CuNb2S5O (P1)

CuNb2S5O was built from CuNb2O6 (P-1) by replacing 83.3% of the O by S in an ordered pattern.

The geometry is from r2SCAN (500 eV cutoff). Values from the hybrid HSE06 and PBEsol follow a separate relaxation.

Computing times, on virtual CPUs of a shared AMD EPYC server
Method | k-points | One run
r2SCAN | 8×7×5 | 3.7 min on 1 CPU
PBEsol | 8×7×5 | 2.4 min on 1 CPU
r2SCAN (second run) | 8×7×5 | 1.8 min on 1 CPU
HSE06 | 8×7×5 | 92 s on 8 CPUs
PBEsol+DMFT (w2dynamics) | 8×6×6 | not given
One run is the wall time to compute the 9-atom cell from scratch, at fixed geometry with those k-points, plus any analysis of its bands, orbitals and charges, which differs between methods. DMFT's k-points and times are for primitive cells, which can have fewer atoms, and one run covers its bands and all the iterations of its loop.

The formation energy's elemental references include the S8 molecule. HSE06 tends to make a metal's bands too wide and its moments too large, so a GGA is often nearer to measurement. The density of states is a broadened average over interpolated bands, and can be 20% or more from the value at the Fermi level itself.

The crystal is triclinic, P1 (No. 1), with a = 4.939 Å, b = 6.037 Å, c = 7.497 Å, α = 67.4°, β = 80.0°, γ = 68.6°. Its sites are S (0.972, 0.307, 0.708), (0.019, 0.680, 0.307), (0.777, 0.796, 0.891), (0.246, 0.178, 0.105), (0.691, 0.202, 0.407); O (0.349, 0.857, 0.573); Cu (0.997, 0.994, 0.004); Nb (0.742, 0.759, 0.611), (0.207, 0.227, 0.393).

At 0 K, r2SCAN finds no imaginary vibration at the zone centre. Its r2SCAN energy of mixing from CuNb2O6 and CuNb2S6 in the P-1 structure is +33 meV/atom.

Property | Method and value
Formation energy (eV/atom) | r2SCAN gives −0.955, HSE06 gives −0.847, PBEsol gives −0.818
Volume per atom (Å³) | r2SCAN gives 21.32, HSE06 gives 21.56, PBEsol gives 20.56
Bulk modulus (GPa) | PBEsol gives 44
Density of states within 0.4 eV of E_F (states/eV per atom) | r2SCAN gives 0.25, HSE06 gives 0.19, PBEsol gives 0.28
Shear modulus (GPa) | PBEsol gives 21

It has no band gap in r2SCAN, and the states at the Fermi level are mainly S p and Cu d. It has none in HSE06 either. The machine-learned potential MACE-MPA-0 has no result, as it relaxes the crystal to another structure. Dynamical mean-field theory (PBEsol+DMFT in w2dynamics; U = 9.4 eV and J = 0.98 eV on Cu d; U = 3.1 eV and J = 0.48 eV on Nb d; a static U of 8 eV on O p and 3 eV on S p) describes the paramagnet at 600 K. Such results depend on U and J, and some true Mott insulators stay metals. The paramagnet is a Fermi liquid. It has a mass enhancement of 1.0 and no large unscreened d moment.